Relaxed structures: RuCoSi4

Hydrostatic pressure was applied to RuCoSi4. The atoms and the lattice relaxed at each pressure.

RuCoSi4 (R-3m), unstable to distortion according to a learned potential, relaxed in r2SCAN (VASP):
{"group": "R-3m", "cell": {"a": 3.776, "c": 39.802}, "sites": [["Co", "6c", 0, 0, 0.1284], ["Ru", "6c", 0, 0, 0.3785], ["Si", "6c", 0, 0, 0.072], ["Si", "6c", 0, 0, 0.1861], ["Si", "6c", 0, 0, 0.3165], ["Si", "6c", 0, 0, 0.4417]]}

RuCoSi4 (R-3m), at 5 GPa, relaxed in r2SCAN (VASP):
{"group": "R-3m", "cell": {"a": 3.742, "c": 39.53}, "sites": [["Co", "6c", 0, 0, 0.1284], ["Ru", "6c", 0, 0, 0.3785], ["Si", "6c", 0, 0, 0.0721], ["Si", "6c", 0, 0, 0.186], ["Si", "6c", 0, 0, 0.3164], ["Si", "6c", 0, 0, 0.4417]]}

RuCoSi4 (R-3m), at 5 GPa, relaxed in PBEsol (VASP):
{"group": "R-3m", "cell": {"a": 3.745, "c": 39.354}, "sites": [["Co", "6c", 0, 0, 0.1284], ["Ru", "6c", 0, 0, 0.3784], ["Si", "6c", 0, 0, 0.0716], ["Si", "6c", 0, 0, 0.1862], ["Si", "6c", 0, 0, 0.316], ["Si", "6c", 0, 0, 0.4417]]}

RuCoSi4 (R-3m), at 10 GPa, relaxed in r2SCAN (VASP):
{"group": "R-3m", "cell": {"a": 3.712, "c": 39.29}, "sites": [["Co", "6c", 0, 0, 0.1284], ["Ru", "6c", 0, 0, 0.3784], ["Si", "6c", 0, 0, 0.0722], ["Si", "6c", 0, 0, 0.186], ["Si", "6c", 0, 0, 0.3164], ["Si", "6c", 0, 0, 0.4417]]}

RuCoSi4 (R-3m), at 10 GPa, relaxed in PBEsol (VASP):
{"group": "R-3m", "cell": {"a": 3.714, "c": 39.12}, "sites": [["Co", "6c", 0, 0, 0.1284], ["Ru", "6c", 0, 0, 0.3784], ["Si", "6c", 0, 0, 0.0717], ["Si", "6c", 0, 0, 0.1861], ["Si", "6c", 0, 0, 0.3161], ["Si", "6c", 0, 0, 0.4417]]}

RuCoSi4 (R-3m), at 15 GPa, relaxed in r2SCAN (VASP):
{"group": "R-3m", "cell": {"a": 3.685, "c": 39.073}, "sites": [["Co", "6c", 0, 0, 0.1284], ["Ru", "6c", 0, 0, 0.3784], ["Si", "6c", 0, 0, 0.0722], ["Si", "6c", 0, 0, 0.1859], ["Si", "6c", 0, 0, 0.3164], ["Si", "6c", 0, 0, 0.4417]]}

RuCoSi4 (R-3m), at 15 GPa, relaxed in PBEsol (VASP):
{"group": "R-3m", "cell": {"a": 3.685, "c": 38.91}, "sites": [["Co", "6c", 0, 0, 0.1284], ["Ru", "6c", 0, 0, 0.3784], ["Si", "6c", 0, 0, 0.0718], ["Si", "6c", 0, 0, 0.1861], ["Si", "6c", 0, 0, 0.3161], ["Si", "6c", 0, 0, 0.4417]]}

RuCoSi4 (R-3m), at 20 GPa, relaxed in r2SCAN (VASP):
{"group": "R-3m", "cell": {"a": 3.66, "c": 38.877}, "sites": [["Co", "6c", 0, 0, 0.1284], ["Ru", "6c", 0, 0, 0.3784], ["Si", "6c", 0, 0, 0.0723], ["Si", "6c", 0, 0, 0.1859], ["Si", "6c", 0, 0, 0.3164], ["Si", "6c", 0, 0, 0.4417]]}

RuCoSi4 (R-3m), at 20 GPa, relaxed in PBEsol (VASP):
{"group": "R-3m", "cell": {"a": 3.66, "c": 38.722}, "sites": [["Co", "6c", 0, 0, 0.1284], ["Ru", "6c", 0, 0, 0.3784], ["Si", "6c", 0, 0, 0.0719], ["Si", "6c", 0, 0, 0.186], ["Si", "6c", 0, 0, 0.3161], ["Si", "6c", 0, 0, 0.4417]]}
